Relaxed structures: HfSe2

A second layer was laid on a sheet of HfSe2, in different stackings. The atoms and the in-plane lattice relaxed, and the threefold axis kept the layers from sliding.

A sheet of HfSe2, two layers, turned 180°, Se over Se, relaxed in PBE+D3(BJ) (VASP):
6
Lattice="3.7244 0 0 -1.8622 3.2254 0 0 0 22.9991" pbc="T T F"
Se 0 0 6.57
Hf 1.862 1.075 8.155
Se 0 2.15 9.735
Se 0 2.15 13.264
Hf 1.862 1.075 14.844
Se 0 0 16.429

A sheet of HfSe2, two layers, turned 180°, Se over a deeper Se, relaxed in PBE+D3(BJ) (VASP):
6
Lattice="3.7241 0 0 -1.8621 3.2252 0 0 0 22.2991" pbc="T T F"
Se 0 0 6.469
Hf 1.862 1.075 8.054
Se 0 2.15 9.635
Se 0 0 12.664
Hf 0 2.15 14.246
Se 1.862 1.075 15.829
